Relaxed structures: Sc2InN3

In Sc2InN3, every In atom was replaced by Al, Ga or Y. Each began in the structure of Sc2InN3, and the atoms and the lattice relaxed within its symmetry.

Sc2YN3 (I4/mmm), held on the lattice of Sc2InN3, relaxed in PBE (CP2K):
{"group": "I4/mmm", "cell": {"a": 3.24, "c": 13.837}, "sites": [["N", "2b", 0, 0, 0.5], ["N", "4e", 0, 0, 0.1722], ["Sc", "4e", 0, 0, 0.3291], ["Y", "2a", 0, 0, 0]]}
